Orthorhombic WMoGeSi3 from first principles

The starting structure is that of WSi2 (I4/mmm), with 1/4 of the Si replaced by Ge and 1/2 of the W replaced by Mo in one ordered arrangement.

Method
We optimised the atoms and lattice with plane-wave r2SCAN in our DFT code, keeping the symmetry. For comparison we relaxed it with PBEsol (our DFT code), r2SCAN+D3(BJ)+SOC (our DFT code) and the machine-learned potential MACE-MPA-0.

Computing times, on virtual CPUs of a shared AMD EPYC server
Method | k-points | One run
r2SCAN (our DFT code) | 9×9×4 | 90 s on 1 CPU
r2SCAN (VASP) | 9×9×4 | not given
PBEsol (our DFT code) | 9×9×4 | 64 s on 1 CPU
r2SCAN+D3(BJ)+SOC (our DFT code) | 9×9×4 | 98 s on 2 CPUs
HSE06 (our DFT code) | 9×9×4 | 55 s on 8 CPUs
HISS (our DFT code) | 9×9×4 | 72 s on 8 CPUs
MACE-MPA-0 | n/a | under 1 s on 1 CPU
One run is the wall time to compute the 12-atom cell from scratch, at fixed geometry with those k-points, plus any analysis of its bands, orbitals and charges, which differs between methods.

The density of states is a broadened average over interpolated bands, and can be 20% or more from the value at the Fermi level itself.

Structure
{"space_group": "Cmcm (No. 63)", "abc_angstrom": [4.575, 7.898, 9.163], "angles": [90, 90, 90], "sites": [["Si", "8f", 0, 0.663, 0.004], ["Si", "4c", 0, 0.1625, 0.75], ["Ge", "4c", 0, 0.1683, 0.25], ["Mo", "4c", 0, 0.5013, 0.25], ["W", "4a", 0, 0, 0]]}

Stability
At 0 K, PBEsol finds no imaginary vibration at the zone centre.

Properties
Property | r2SCAN | PBEsol | r2SCAN+D3(BJ)+SOC | MACE-MPA-0
Formation energy (eV/atom) | −0.272 | −0.413 | −0.320 | −0.321
Volume per atom (Å³) | 13.79 | 13.69 | 13.59 | 13.94
Bulk modulus (GPa) | n/a | 216 | n/a | 246
Density of states within 0.4 eV of E_F (states/eV per atom) | 0.11 | 0.15 | 0.11 | n/a
Shear modulus (GPa) | n/a | 184 | n/a | 172
Debye temperature from elasticity (K) | n/a | 625 | n/a | 609
Highest phonon at Γ (cm⁻¹) | n/a | 414 | n/a | 380

It has no band gap in r2SCAN, and the states at the Fermi level are mainly Mo d and W d. It has none in HSE06 or HISS either.